Relaxed structures: Cd3BeS2Se2

One point defect at a time was put into Cd3BeS2Se2: Cd-on-Be antisite; Be interstitial; F interstitial. The perfect cell has 32 atoms. Its lattice was held, and the atoms relaxed.

Cd3BeS2Se2 (Cmm2), relaxed in r2SCAN+D3(BJ)-ATM:
{"group": "Cmm2", "cell": {"a": 8.039, "b": 8.163, "c": 5.72}, "sites": [["Be", "2a", 0, 0, 0.9811], ["Cd", "2b", 0, 0.5, 0.9961], ["Cd", "4c", 0.25, 0.25, 0.5141], ["S", "4d", 0.2221, 0, 0.776], ["Se", "4e", 0, 0.2225, 0.2214]]}

A neutral Cd-on-Be antisite in Cd3BeS2Se2 (Cmm2), 32-atom cell, relaxed in r2SCAN:
{"group": "Fmm2", "cell": {"a": 16.138, "b": 16.394, "c": 11.489}, "sites": [["Be", "4a", 0, 0, 0.5084], ["Be", "8b", 0.25, 0.25, 0.009], ["Cd", "4a", 0, 0, 0.0085], ["Cd", "8c", 0, 0.2443, 0.5046], ["Cd", "8d", 0.2436, 0, 0.5002], ["Cd", "16e", 0.1277, 0.1291, 0.2489], ["Cd", "16e", 0.1291, 0.1262, 0.7369], ["S", "8d", 0.1086, 0, 0.6125], ["S", "8d", 0.1304, 0, 0.1303], ["S", "16e", 0.1396, 0.2489, 0.11], ["Se", "8c", 0, 0.1092, 0.3876], ["Se", "8c", 0, 0.1279, 0.872], ["Se", "16e", 0.2478, 0.1393, 0.8919]]}

A neutral Cd-on-Be antisite in Cd3BeS2Se2 (Cmm2), 32-atom cell, relaxed in PBEsol:
{"group": "Fmm2", "cell": {"a": 16.001, "b": 16.25, "c": 11.394}, "sites": [["Be", "4a", 0, 0, 0.5084], ["Be", "8b", 0.25, 0.25, 0.0091], ["Cd", "4a", 0, 0, 0.0094], ["Cd", "8c", 0, 0.2442, 0.5042], ["Cd", "8d", 0.2436, 0, 0.5005], ["Cd", "16e", 0.128, 0.1291, 0.2489], ["Cd", "16e", 0.1289, 0.1263, 0.7366], ["S", "8d", 0.1087, 0, 0.6126], ["S", "8d", 0.1304, 0, 0.1304], ["S", "16e", 0.1393, 0.2487, 0.1099], ["Se", "8c", 0, 0.1089, 0.3872], ["Se", "8c", 0, 0.1275, 0.8723], ["Se", "16e", 0.2475, 0.1393, 0.892]]}

A neutral Be interstitial in Cd3BeS2Se2 (Cmm2), 32-atom cell, relaxed in r2SCAN:
{"group": "Fmm2", "cell": {"a": 16.138, "b": 16.394, "c": 11.489}, "sites": [["Be", "4a", 0, 0, 0.7706], ["Be", "8c", 0, 0.2475, 0.7743], ["Be", "8d", 0.2313, 0, 0.7606], ["Cd", "4a", 0, 0, 0.2685], ["Cd", "4a", 0, 0, 0.5064], ["Cd", "8b", 0.25, 0.25, 0.2581], ["Cd", "16e", 0.1219, 0.1206, 0.0026], ["Cd", "16e", 0.1277, 0.1255, 0.4931], ["S", "8d", 0.115, 0, 0.8595], ["S", "8d", 0.1635, 0, 0.361], ["S", "16e", 0.1114, 0.2475, 0.8725], ["Se", "8c", 0, 0.1267, 0.6641], ["Se", "8c", 0, 0.14, 0.1536], ["Se", "16e", 0.2481, 0.1122, 0.6428]]}

A neutral Be interstitial in Cd3BeS2Se2 (Cmm2), 32-atom cell, relaxed in PBEsol:
{"group": "Fmm2", "cell": {"a": 16.001, "b": 16.25, "c": 11.394}, "sites": [["Be", "4a", 0, 0, 0.7685], ["Be", "8c", 0, 0.2478, 0.7748], ["Be", "8d", 0.2314, 0, 0.7605], ["Cd", "4a", 0, 0, 0.2658], ["Cd", "4a", 0, 0, 0.5058], ["Cd", "8b", 0.25, 0.25, 0.2585], ["Cd", "16e", 0.1219, 0.1207, 0.0018], ["Cd", "16e", 0.1273, 0.1253, 0.4945], ["S", "8d", 0.1154, 0, 0.8592], ["S", "8d", 0.1613, 0, 0.3602], ["S", "16e", 0.1118, 0.2479, 0.8729], ["Se", "8c", 0, 0.1275, 0.6652], ["Se", "8c", 0, 0.1405, 0.153], ["Se", "16e", 0.2486, 0.1119, 0.643]]}

A neutral F interstitial in Cd3BeS2Se2 (Cmm2), 32-atom cell, relaxed in r2SCAN:
33
Lattice="0 8.0689 -5.7444 0 -8.0689 -5.7444 -8.1971 0 5.7444" pbc="T T T"
Se -1.814 0.011 -7.159
Se -2.452 -3.997 -6.911
Cd -4.063 0.11 -5.795
Be -4.186 -3.961 -5.565
Be -3.987 4.108 -5.565
F -8.185 -0.904 -4.695
S -4.14 -2.123 -4.468
S -4.183 -5.76 -4.435
S -3.99 2.309 -4.435
Cd -2.059 -5.945 -3.012
Cd -6.194 -2.041 -3.015
Cd -2.037 -1.904 -3.004
Cd -6.114 2.123 -3.012
Cd -1.896 2.168 -2.969
Cd -1.979 6.028 -3.015
Se -6.359 0.011 -1.415
Se -6.358 -7.952 -1.315
Se -2.214 -3.93 -1.296
Se -1.814 0.117 -1.315
Se -5.958 4.139 -1.296
Se -5.721 -3.997 -1.167
Cd -8.185 -3.962 -0.208
Cd -4.109 0.11 -0.051
Be -8.185 -0.132 -0.021
Cd -8.185 3.84 -0.012
Be -8.185 -7.842 0.133
S -8.185 1.539 1.147
S -8.185 -1.842 1.206
S -8.185 -6.032 1.257
S -4.033 -2.123 1.276
S -8.185 4.565 2.382
Cd -6.136 -1.904 2.74
Cd -6.277 2.168 2.775

A neutral F interstitial in Cd3BeS2Se2 (Cmm2), 32-atom cell, relaxed in PBEsol:
33
Lattice="0 8.0007 -5.6972 0 -8.0007 -5.6972 -8.1252 0 5.6972" pbc="T T T"
Se -1.796 0.017 -7.098
Se -2.427 -3.965 -6.856
Cd -4.03 0.111 -5.749
Be -4.157 -3.931 -5.517
Be -3.944 4.07 -5.517
F -8.113 -0.924 -4.664
S -4.143 -5.717 -4.397
S -4.104 -2.101 -4.436
S -3.958 2.283 -4.397
Cd -2.039 -5.892 -2.988
Cd -6.126 -2.032 -2.974
Cd -2.023 -1.885 -2.985
Cd -6.062 2.109 -2.988
Cd -1.879 2.15 -2.951
Cd -1.975 5.969 -2.974
Se -6.305 0.017 -1.401
Se -6.304 -7.882 -1.312
Se -2.2 -3.893 -1.287
Se -1.797 0.119 -1.312
Se -5.901 4.108 -1.287
Se -5.674 -3.965 -1.159
Cd -8.113 -3.932 -0.195
Cd -4.071 0.111 -0.052
Be -8.113 -0.131 -0.028
Cd -8.113 3.829 -0.006
Be -8.113 -7.786 0.122
S -8.113 1.543 1.132
S -8.113 -5.986 1.247
S -8.113 -1.825 1.201
S -3.997 -2.101 1.261
S -8.113 4.518 2.381
Cd -6.078 -1.885 2.712
Cd -6.222 2.15 2.746

A neutral F interstitial in Cd3BeS2Se2 (Cmm2), 32-atom cell, relaxed in r2SCAN+D3(BJ)-ATM:
33
Lattice="0 8.0391 -5.7203 0 -8.0391 -5.7203 -8.1628 0 5.7203" pbc="T T T"
Se -1.803 0.014 -7.134
Se -2.451 -3.975 -6.883
Cd -4.043 0.112 -5.771
Be -4.174 -3.945 -5.538
Be -3.965 4.094 -5.538
F -8.151 -0.912 -4.658
S -4.171 -5.739 -4.414
S -4.124 -2.112 -4.45
S -3.968 2.3 -4.414
Cd -2.053 -5.918 -3.002
Cd -6.176 -2.027 -3.012
Cd -2.026 -1.893 -2.995
Cd -6.086 2.121 -3.002
Cd -1.963 6.012 -3.012
Cd -1.883 2.162 -2.949
Se -6.335 0.014 -1.413
Se -6.336 -7.925 -1.302
Se -2.205 -3.911 -1.29
Se -1.802 0.114 -1.302
Se -5.933 4.128 -1.29
Se -5.688 -3.975 -1.162
Cd -8.151 -3.954 -0.222
Cd -4.096 0.112 -0.051
Be -8.151 -0.138 -0.028
Cd -8.151 3.816 -0.014
Be -8.151 -7.821 0.14
S -8.151 1.524 1.142
S -8.151 -6.011 1.249
S -8.151 -1.843 1.195
S -4.015 -2.112 1.271
S -8.151 4.532 2.379
Cd -6.112 -1.893 2.726
Cd -6.255 2.162 2.771
